Cu2OSe (Cc)

This crystal was built from Zn2OSe (I-42d) by replacing Zn by Mn, then replacing Mn by Cu.

Structure relaxed by r2SCAN in our DFT code. Relaxed separately: PBEsol (our DFT code).

Computing times, on virtual CPUs of a shared Intel Xeon server
Method | k-points | One run
r2SCAN (our DFT code) | 14×14×14 | 6.5 min on 6 CPUs
r2SCAN (VASP) | 14×14×14 | not given
PBEsol (our DFT code) | 14×14×14 | 5.7 min on 8 CPUs
r2SCAN+rVV10 (our DFT code) | 14×14×14 | 4 min on 4 CPUs
HSE06 (our DFT code) | 8×8×8 | 3.6 min on 8 CPUs
PBEsol+DMFT (w2dynamics) | 8×8×6 | not given
One run is the wall time to compute the 8-atom cell from scratch, at fixed geometry with those k-points, plus any analysis of its bands, orbitals and charges, which differs between methods. DMFT's k-points and times are for primitive cells, which can have fewer atoms, and one run covers its bands and all the iterations of its loop.

The density of states is a broadened average over interpolated bands, and can be 20% or more from the value at the Fermi level itself. The k-mesh alone changes the proportions of a cell here by 5.9%, so axial ratios and single lattice constants are uncertain by about that much. A review of the runs doubts the band gap from HSE06 (our DFT code), r2SCAN (our DFT code) and r2SCAN+rVV10 (our DFT code), as a missing or small moment may come from starting with too little spin, or none.

Monoclinic, Cc (No. 9), with a = 6.884 Å, b = 6.886 Å, c = 6.026 Å, β = 123.2°
O 4a (0.366, 0.619, 0.000)
Cu 4a (0.046, 0.321, 0.250), 4a (0.463, 0.403, 0.251)
Se 4a (0.374, 0.116, 0.999)

Property | Method and value
Formation energy (eV/atom) | r2SCAN gives −0.330, PBEsol gives −0.262
Volume per atom (Å³) | r2SCAN gives 14.93, PBEsol gives 14.53
Density of states at E_F (states/eV per atom) | r2SCAN gives 0.86, PBEsol gives 0.78

It has no band gap in r2SCAN, and the states at the Fermi level are mainly Cu d and Se p. The machine-learned potential MACE-MPA-0 has no result, as it relaxes the parent to another structure. Dynamical mean-field theory (PBEsol+DMFT in w2dynamics; U = 9.4 eV and J = 0.98 eV on Cu d; a static U of 8 eV on O p and 3 eV on Se p) describes the paramagnet at 600 K. Such results depend on U and J, and some true Mott insulators stay metals. The paramagnet is a Fermi liquid. It has a mass enhancement of 1.0 and no large unscreened d moment.